Crystal record: CePd2Al7In (Cm)

CePd2Al7In was modelled from CePd2Al8 (C2/m) by replacing 12.5% of the Al by In in an ordered pattern.

Structure relaxed by PBEsol in the program VASP. Also run on that structure: the hybrid HSE06 (our DFT code). Relaxed separately: the machine-learned potential PET-OMat-S.

Computing times, on virtual CPUs of a shared AMD EPYC server
Method | k-points | One run
PBEsol (VASP) | 7×7×4 | not given
HSE06 (our DFT code) | 7×7×4 | 29 min on 8 CPUs
HSE12s (our DFT code) | 7×7×4 | 33 min on 8 CPUs
PET-OMat-S | n/a | under 1 s on 1 CPU
One run is the wall time to compute the 11-atom cell from scratch, at fixed geometry with those k-points, plus any analysis of its bands, orbitals and charges, which differs between methods.

HSE06 tends to make a metal's bands too wide and its moments too large, so a GGA is often nearer to measurement. The density of states is a broadened average over interpolated bands, and can be 20% or more from the value at the Fermi level itself. The spins were started parallel, and another order may lie lower.

Monoclinic, Cm (No. 8), with a = 11.627 Å, b = 4.427 Å, c = 9.153 Å, β = 122.9°
In 2a (0.0662, 0, 0.411)
Al 2a (0.9318, 0, 0.592), 2a (0.3007, 0, 0.369), 2a (0.7118, 0, 0.640), 2a (0.3393, 0, 0.098), 2a (0.6568, 0, 0.896), 2a (0.3806, 0, 0.712), 2a (0.6210, 0, 0.287)
Pd 2a (0.1931, 0, 0.773), 2a (0.7970, 0, 0.222)
Ce 2a (0.0015, 0, 0.999)

Property | PBEsol | HSE06 | PET-OMat-S
Formation energy (eV/atom) | −0.481 | n/a | −0.487
Spin moment per atom (μB) | 0.06 | 0.09 | n/a
Volume per atom (Å³) | 17.99 | n/a | 18.59
Bulk modulus (GPa) | n/a | n/a | 86
Density of states within 0.4 eV of E_F (states/eV per atom) | 1.00 | 0.18 | n/a

It has no band gap in PBEsol, and the states at the Fermi level are mainly Ce f. It has none in HSE06 or HSE12s either. r2SCAN in our DFT code has no result, as it didn't converge within the allowed steps.

At 0 K, PET-OMat-S finds no imaginary vibration in a supercell of 44 atoms. Its PBEsol energy of mixing from CePd2Al8 and CePd2In8 in the C2/m structure is +24 meV/atom.